Sc2SbTe (P63/mmc)

The starting structure is a calculated one, made by putting other elements into a structure from the Materials Project or the Crystallography Open Database and relaxing it with the learned potential PET-OMat.

Structure relaxed by r2SCAN in our DFT code. Also run on that structure: the hybrid HSE06 (our DFT code). Relaxed separately: PBEsol (our DFT code) and the machine-learned potential PET-OMat-S.

Computing times, on virtual CPUs of a shared Intel Xeon server
Method | k-points | One run
r2SCAN (our DFT code) | 11×11×3 | 68 s on 1 CPU
r2SCAN (VASP) | 11×11×3 | not given
PBEsol (our DFT code) | 11×11×3 | 66 s on 1 CPU
HSE06 (our DFT code) | 10×10×3 | 83 s on 8 CPUs
HSE12s (our DFT code) | 10×10×3 | 88 s on 8 CPUs
PET-OMat-S | n/a | under 1 s on 1 CPU
One run is the wall time to compute the 8-atom cell from scratch, at fixed geometry with those k-points, plus any analysis of its bands, orbitals and charges, which differs between methods.

HSE06 tends to make a metal's bands too wide and its moments too large, so a GGA is often nearer to measurement. The density of states is a broadened average over interpolated bands, and can be 20% or more from the value at the Fermi level itself.

Property | r2SCAN | HSE06 | PBEsol | PET-OMat-S
Formation energy (eV/atom) | −1.290 | n/a | −1.149 | −1.082
Volume per atom (Å³) | 25.55 | n/a | 24.53 | 25.67
Bulk modulus (GPa) | n/a | n/a | 72 | 63
Density of states at E_F (states/eV per atom) | 0.57 | 0.48 | 0.55 | n/a
Shear modulus (GPa) | n/a | n/a | 41 | 35
Debye temperature from elasticity (K) | n/a | n/a | 304 | 285
Highest phonon at Γ (cm⁻¹) | n/a | n/a | 239 | 218

It has no band gap in r2SCAN, and the states at the Fermi level are mainly Sc d. It has none in HSE06 or HSE12s either.

At 0 K, PBEsol finds no imaginary vibration at the zone centre.

data_Sc2SbTe
_symmetry_space_group_name_H-M 'P63/mmc'
_symmetry_Int_Tables_number 194
_cell_length_a 4.149
_cell_length_b 4.149
_cell_length_c 13.708
_cell_angle_alpha 90
_cell_angle_beta 90
_cell_angle_gamma 120
loop_
_atom_site_label
_atom_site_fract_x
_atom_site_fract_y
_atom_site_fract_z
Sc1 0.6667 0.3333 0.1174
Sb1 0 0 0
Te1 0.3333 0.6667 0.25